Relaxed structures: RhPtSi

In RhPtSi, one Pt atom in 8 was replaced by Zn or Au. All runs used one cell of 24 atoms, in which the atoms and the lattice relaxed.

RhPtSi (F-43m), relaxed in SG4 (VASP):
{"group": "F-43m", "cell": {"a": 5.597}, "sites": [["Pt", "4b", 0, 0, 0.5], ["Rh", "4a", 0, 0, 0], ["Si", "4d", 0.25, 0.25, 0.75]]}

RhPtSi (F-43m), relaxed in r2SCAN+SOC (our DFT code):
{"group": "F-43m", "cell": {"a": 5.618}, "sites": [["Pt", "4b", 0, 0, 0.5], ["Rh", "4a", 0, 0, 0], ["Si", "4d", 0.25, 0.25, 0.75]]}

Zn substituting for Pt in RhPtSi (F-43m), 1 in 8, relaxed in r2SCAN (our DFT code):
{"group": "F-43m", "cell": {"a": 11.239}, "sites": [["Pt", "4c", 0.25, 0.25, 0.25], ["Pt", "24f", 0, 0, 0.2488], ["Rh", "4a", 0, 0, 0], ["Rh", "4b", 0, 0, 0.5], ["Rh", "24g", 0.0066, 0.25, 0.75], ["Si", "16e", 0.1215, 0.1215, 0.6215], ["Si", "16e", 0.1253, 0.1253, 0.1253], ["Zn", "4d", 0.25, 0.25, 0.75]]}

Zn substituting for Pt in RhPtSi (F-43m), 1 in 8, relaxed in PBEsol (Quantum ESPRESSO):
{"group": "F-43m", "cell": {"a": 11.197}, "sites": [["Pt", "4c", 0.25, 0.25, 0.25], ["Pt", "24f", 0, 0, 0.2488], ["Rh", "4a", 0, 0, 0], ["Rh", "4b", 0, 0, 0.5], ["Rh", "24g", 0.0063, 0.25, 0.75], ["Si", "16e", 0.1216, 0.1216, 0.6216], ["Si", "16e", 0.1254, 0.1254, 0.1254], ["Zn", "4d", 0.25, 0.25, 0.75]]}

Zn substituting for Pt in RhPtSi (F-43m), 1 in 8, relaxed in SG4 (VASP):
{"group": "F-43m", "cell": {"a": 11.194}, "sites": [["Pt", "4c", 0.25, 0.25, 0.25], ["Pt", "24f", 0, 0, 0.2488], ["Rh", "4a", 0, 0, 0], ["Rh", "4b", 0, 0, 0.5], ["Rh", "24g", 0.0062, 0.25, 0.75], ["Si", "16e", 0.1217, 0.1217, 0.6217], ["Si", "16e", 0.1254, 0.1254, 0.1254], ["Zn", "4d", 0.25, 0.25, 0.75]]}

Zn substituting for Pt in RhPtSi (F-43m), 1 in 8, relaxed in LDA (our DFT code):
{"group": "F-43m", "cell": {"a": 11.125}, "sites": [["Pt", "4c", 0.25, 0.25, 0.25], ["Pt", "24f", 0, 0, 0.2488], ["Rh", "4a", 0, 0, 0], ["Rh", "4b", 0, 0, 0.5], ["Rh", "24g", 0.0065, 0.25, 0.75], ["Si", "16e", 0.1218, 0.1218, 0.6218], ["Si", "16e", 0.1254, 0.1254, 0.1254], ["Zn", "4d", 0.25, 0.25, 0.75]]}

Zn substituting for Pt in RhPtSi (F-43m), 1 in 8, relaxed in r2SCAN+SOC (our DFT code):
{"group": "F-43m", "cell": {"a": 11.235}, "sites": [["Pt", "4c", 0.25, 0.25, 0.25], ["Pt", "24f", 0, 0, 0.2488], ["Rh", "4a", 0, 0, 0], ["Rh", "4b", 0, 0, 0.5], ["Rh", "24g", 0.0065, 0.25, 0.75], ["Si", "16e", 0.1215, 0.1215, 0.6215], ["Si", "16e", 0.1253, 0.1253, 0.1253], ["Zn", "4d", 0.25, 0.25, 0.75]]}

Zn substituting for Pt in RhPtSi (F-43m), 1 in 8, relaxed in HSE06 (our DFT code):
{"group": "F-43m", "cell": {"a": 11.201}, "sites": [["Pt", "4c", 0.25, 0.25, 0.25], ["Pt", "24f", 0, 0, 0.2488], ["Rh", "4a", 0, 0, 0], ["Rh", "4b", 0, 0, 0.5], ["Rh", "24g", 0.0066, 0.25, 0.75], ["Si", "16e", 0.1211, 0.1211, 0.6211], ["Si", "16e", 0.1253, 0.1253, 0.1253], ["Zn", "4d", 0.25, 0.25, 0.75]]}

Zn substituting for Pt in RhPtSi (F-43m), 1 in 8, relaxed in HISS (our DFT code):
{"group": "F-43m", "cell": {"a": 11.155}, "sites": [["Pt", "4c", 0.25, 0.25, 0.25], ["Pt", "24f", 0, 0, 0.2489], ["Rh", "4a", 0, 0, 0], ["Rh", "4b", 0, 0, 0.5], ["Rh", "24g", 0.0065, 0.25, 0.75], ["Si", "16e", 0.1212, 0.1212, 0.6212], ["Si", "16e", 0.1253, 0.1253, 0.1253], ["Zn", "4d", 0.25, 0.25, 0.75]]}

Au substituting for Pt in RhPtSi (F-43m), 1 in 8, relaxed in r2SCAN (our DFT code):
{"group": "F-43m", "cell": {"a": 11.265}, "sites": [["Au", "4d", 0.25, 0.25, 0.75], ["Pt", "4c", 0.25, 0.25, 0.25], ["Pt", "24f", 0, 0, 0.2493], ["Rh", "4a", 0, 0, 0], ["Rh", "4b", 0, 0, 0.5], ["Rh", "24g", 0.0012, 0.25, 0.75], ["Si", "16e", 0.1219, 0.1219, 0.6219], ["Si", "16e", 0.1252, 0.1252, 0.1252]]}

Au substituting for Pt in RhPtSi (F-43m), 1 in 8, relaxed in PBEsol (Quantum ESPRESSO):
{"group": "F-43m", "cell": {"a": 11.222}, "sites": [["Au", "4d", 0.25, 0.25, 0.75], ["Pt", "4c", 0.25, 0.25, 0.25], ["Pt", "24f", 0, 0, 0.2493], ["Rh", "4a", 0, 0, 0], ["Rh", "4b", 0, 0, 0.5], ["Rh", "24g", 0.0013, 0.25, 0.75], ["Si", "16e", 0.122, 0.122, 0.622], ["Si", "16e", 0.1252, 0.1252, 0.1252]]}

Au substituting for Pt in RhPtSi (F-43m), 1 in 8, relaxed in SG4 (VASP):
{"group": "F-43m", "cell": {"a": 11.216}, "sites": [["Au", "4d", 0.25, 0.25, 0.75], ["Pt", "4c", 0.25, 0.25, 0.25], ["Pt", "24f", 0, 0, 0.2493], ["Rh", "4a", 0, 0, 0], ["Rh", "4b", 0, 0, 0.5], ["Rh", "24g", 0.0012, 0.25, 0.75], ["Si", "16e", 0.1221, 0.1221, 0.6221], ["Si", "16e", 0.1252, 0.1252, 0.1252]]}

Au substituting for Pt in RhPtSi (F-43m), 1 in 8, relaxed in LDA (our DFT code):
{"group": "F-43m", "cell": {"a": 11.151}, "sites": [["Au", "4d", 0.25, 0.25, 0.75], ["Pt", "4c", 0.25, 0.25, 0.25], ["Pt", "24f", 0, 0, 0.2493], ["Rh", "4a", 0, 0, 0], ["Rh", "4b", 0, 0, 0.5], ["Rh", "24g", 0.0013, 0.25, 0.75], ["Si", "16e", 0.1221, 0.1221, 0.6221], ["Si", "16e", 0.1252, 0.1252, 0.1252]]}

Au substituting for Pt in RhPtSi (F-43m), 1 in 8, relaxed in r2SCAN+SOC (our DFT code):
{"group": "F-43m", "cell": {"a": 11.258}, "sites": [["Au", "4d", 0.25, 0.25, 0.75], ["Pt", "4c", 0.25, 0.25, 0.25], ["Pt", "24f", 0, 0, 0.2493], ["Rh", "4a", 0, 0, 0], ["Rh", "4b", 0, 0, 0.5], ["Rh", "24g", 0.0012, 0.25, 0.75], ["Si", "16e", 0.122, 0.122, 0.622], ["Si", "16e", 0.1252, 0.1252, 0.1252]]}

Au substituting for Pt in RhPtSi (F-43m), 1 in 8, relaxed in HSE06 (our DFT code):
{"group": "F-43m", "cell": {"a": 11.221}, "sites": [["Au", "4d", 0.25, 0.25, 0.75], ["Pt", "4c", 0.25, 0.25, 0.25], ["Pt", "24f", 0, 0, 0.2493], ["Rh", "4a", 0, 0, 0], ["Rh", "4b", 0, 0, 0.5], ["Rh", "24g", 0.0012, 0.25, 0.75], ["Si", "16e", 0.1218, 0.1218, 0.6218], ["Si", "16e", 0.1252, 0.1252, 0.1252]]}

Au substituting for Pt in RhPtSi (F-43m), 1 in 8, relaxed in HISS (our DFT code):
{"group": "F-43m", "cell": {"a": 11.176}, "sites": [["Au", "4d", 0.25, 0.25, 0.75], ["Pt", "4c", 0.25, 0.25, 0.25], ["Pt", "24f", 0, 0, 0.2494], ["Rh", "4a", 0, 0, 0], ["Rh", "4b", 0, 0, 0.5], ["Rh", "24g", 0.0011, 0.25, 0.75], ["Si", "16e", 0.1218, 0.1218, 0.6218], ["Si", "16e", 0.1252, 0.1252, 0.1252]]}
